Relaxed structures: GaN

In GaN, every N atom was replaced by P, As or Sb. Each began in the structure of GaN, and the atoms and the lattice relaxed within its symmetry.

GaN (Fm-3m), relaxed in SG4 (VASP):
{"group": "Fm-3m", "cell": {"a": 4.217}, "sites": [["Ga", "4a", 0, 0, 0], ["N", "4b", 0, 0, 0.5]]}

GaN (Fm-3m), relaxed in WC (Quantum ESPRESSO):
{"group": "Fm-3m", "cell": {"a": 4.23}, "sites": [["Ga", "4a", 0, 0, 0], ["N", "4b", 0, 0, 0.5]]}

GaP (Fm-3m), relaxed in SG4 (VASP):
{"group": "Fm-3m", "cell": {"a": 5.07}, "sites": [["Ga", "4a", 0, 0, 0], ["P", "4b", 0, 0, 0.5]]}

GaP (Fm-3m), relaxed in WC (Quantum ESPRESSO):
{"group": "Fm-3m", "cell": {"a": 5.099}, "sites": [["Ga", "4a", 0, 0, 0], ["P", "4b", 0, 0, 0.5]]}

GaAs (Fm-3m), unstable to distortion according to a learned potential, relaxed in SG4 (VASP):
{"group": "Fm-3m", "cell": {"a": 5.286}, "sites": [["As", "4b", 0, 0, 0.5], ["Ga", "4a", 0, 0, 0]]}

GaAs (Fm-3m), unstable to distortion according to a learned potential, relaxed in WC (Quantum ESPRESSO):
{"group": "Fm-3m", "cell": {"a": 5.316}, "sites": [["As", "4b", 0, 0, 0.5], ["Ga", "4a", 0, 0, 0]]}

GaSb (Fm-3m), unstable to distortion according to a learned potential, relaxed in SG4 (VASP):
{"group": "Fm-3m", "cell": {"a": 5.675}, "sites": [["Ga", "4a", 0, 0, 0], ["Sb", "4b", 0, 0, 0.5]]}

GaSb (Fm-3m), unstable to distortion according to a learned potential, relaxed in WC (Quantum ESPRESSO):
{"group": "Fm-3m", "cell": {"a": 5.703}, "sites": [["Ga", "4a", 0, 0, 0], ["Sb", "4b", 0, 0, 0.5]]}
